Relaxed structures: InCrO2

In InCrO2, one Cr atom in 7 was replaced by Mg, Co or Ni. All runs used one cell of 28 atoms, in which the atoms and the lattice relaxed.

InCrO2 (R-3m), spin-polarized, relaxed in r2SCAN+rVV10:
{"group": "R-3m", "cell": {"a": 2.989, "c": 19.448}, "sites": [["Cr", "3b", 0, 0, 0.5], ["In", "3a", 0, 0, 0], ["O", "6c", 0, 0, 0.1153]]}

Mg substituting for Cr in InCrO2 (R-3m), 1 in 7, spin-polarized, relaxed in r2SCAN:
{"group": "R-3", "cell": {"a": 7.942, "c": 19.407}, "sites": [["Cr", "18f", 0.0479, 0.239, 0.1668], ["In", "3a", 0, 0, 0], ["In", "18f", 0.0473, 0.2386, 0.6653], ["Mg", "3b", 0, 0, 0.5], ["O", "6c", 0, 0, 0.1162], ["O", "18f", 0.0473, 0.2383, 0.7816], ["O", "18f", 0.05, 0.2481, 0.5522]]}

Mg substituting for Cr in InCrO2 (R-3m), 1 in 7, spin-polarized, relaxed in PBEsol:
{"group": "R-3", "cell": {"a": 7.89, "c": 19.476}, "sites": [["Cr", "18f", 0.0478, 0.2388, 0.1669], ["In", "3a", 0, 0, 0], ["In", "18f", 0.0471, 0.2388, 0.6653], ["Mg", "3b", 0, 0, 0.5], ["O", "6c", 0, 0, 0.1175], ["O", "18f", 0.0476, 0.2385, 0.7826], ["O", "18f", 0.0506, 0.2504, 0.5514]]}

Mg substituting for Cr in InCrO2 (R-3m), 1 in 7, spin-polarized, relaxed in r2SCAN+rVV10:
{"group": "R-3", "cell": {"a": 7.912, "c": 19.363}, "sites": [["Cr", "18f", 0.048, 0.8089, 0.6668], ["In", "3b", 0, 0, 0.5], ["In", "18f", 0.0473, 0.8088, 0.1654], ["Mg", "3a", 0, 0, 0], ["O", "6c", 0, 0, 0.3839], ["O", "18f", 0.0474, 0.809, 0.2815], ["O", "18f", 0.05, 0.8022, 0.0524]]}

Co substituting for Cr in InCrO2 (R-3m), 1 in 7, spin-polarized, relaxed in r2SCAN (doubtful: the run may have ended in a false, metastable or unconverged electronic or spin state):
{"group": "R-3", "cell": {"a": 7.947, "c": 19.452}, "sites": [["Co", "3b", 0, 0, 0.5], ["Cr", "18f", 0.0475, 0.238, 0.1667], ["In", "3a", 0, 0, 0], ["In", "18f", 0.0478, 0.238, 0.6662], ["O", "6c", 0, 0, 0.1156], ["O", "18f", 0.0475, 0.2381, 0.7819], ["O", "18f", 0.0486, 0.2422, 0.5519]]}

Co substituting for Cr in InCrO2 (R-3m), 1 in 7, spin-polarized, relaxed in PBEsol:
{"group": "R-3", "cell": {"a": 7.852, "c": 19.557}, "sites": [["Co", "3a", 0, 0, 0], ["Cr", "18f", 0.0494, 0.8089, 0.6667], ["In", "3b", 0, 0, 0.5], ["In", "18f", 0.0477, 0.8104, 0.1661], ["O", "6c", 0, 0, 0.3832], ["O", "18f", 0.0468, 0.8133, 0.0496], ["O", "18f", 0.048, 0.8095, 0.2832]]}

Co substituting for Cr in InCrO2 (R-3m), 1 in 7, spin-polarized, relaxed in r2SCAN+rVV10 (doubtful: the run may have ended in a false, metastable or unconverged electronic or spin state):
{"group": "R-3", "cell": {"a": 7.919, "c": 19.405}, "sites": [["Co", "3a", 0, 0, 0], ["Cr", "18f", 0.0475, 0.8095, 0.6667], ["In", "3b", 0, 0, 0.5], ["In", "18f", 0.048, 0.81, 0.1663], ["O", "6c", 0, 0, 0.3846], ["O", "18f", 0.0475, 0.8093, 0.2817], ["O", "18f", 0.0485, 0.8066, 0.0521]]}

Ni substituting for Cr in InCrO2 (R-3m), 1 in 7, spin-polarized, relaxed in r2SCAN:
{"group": "R-3", "cell": {"a": 7.932, "c": 19.425}, "sites": [["Cr", "18f", 0.0482, 0.8089, 0.6669], ["In", "3b", 0, 0, 0.5], ["In", "18f", 0.0474, 0.8096, 0.1655], ["Ni", "3a", 0, 0, 0], ["O", "6c", 0, 0, 0.3839], ["O", "18f", 0.0475, 0.809, 0.2817], ["O", "18f", 0.0497, 0.8033, 0.0522]]}

Ni substituting for Cr in InCrO2 (R-3m), 1 in 7, spin-polarized, relaxed in PBEsol:
{"group": "R-3", "cell": {"a": 7.873, "c": 19.492}, "sites": [["Cr", "18f", 0.0483, 0.8089, 0.6669], ["In", "3b", 0, 0, 0.5], ["In", "18f", 0.0474, 0.8095, 0.1654], ["Ni", "3a", 0, 0, 0], ["O", "6c", 0, 0, 0.3827], ["O", "18f", 0.0479, 0.8091, 0.2827], ["O", "18f", 0.0496, 0.8039, 0.0513]]}

Ni substituting for Cr in InCrO2 (R-3m), 1 in 7, spin-polarized, relaxed in r2SCAN+rVV10:
{"group": "R-3", "cell": {"a": 7.901, "c": 19.378}, "sites": [["Cr", "18f", 0.0483, 0.8089, 0.6669], ["In", "3b", 0, 0, 0.5], ["In", "18f", 0.0474, 0.8096, 0.1656], ["Ni", "3a", 0, 0, 0], ["O", "6c", 0, 0, 0.384], ["O", "18f", 0.0475, 0.809, 0.2815], ["O", "18f", 0.0497, 0.8033, 0.0524]]}
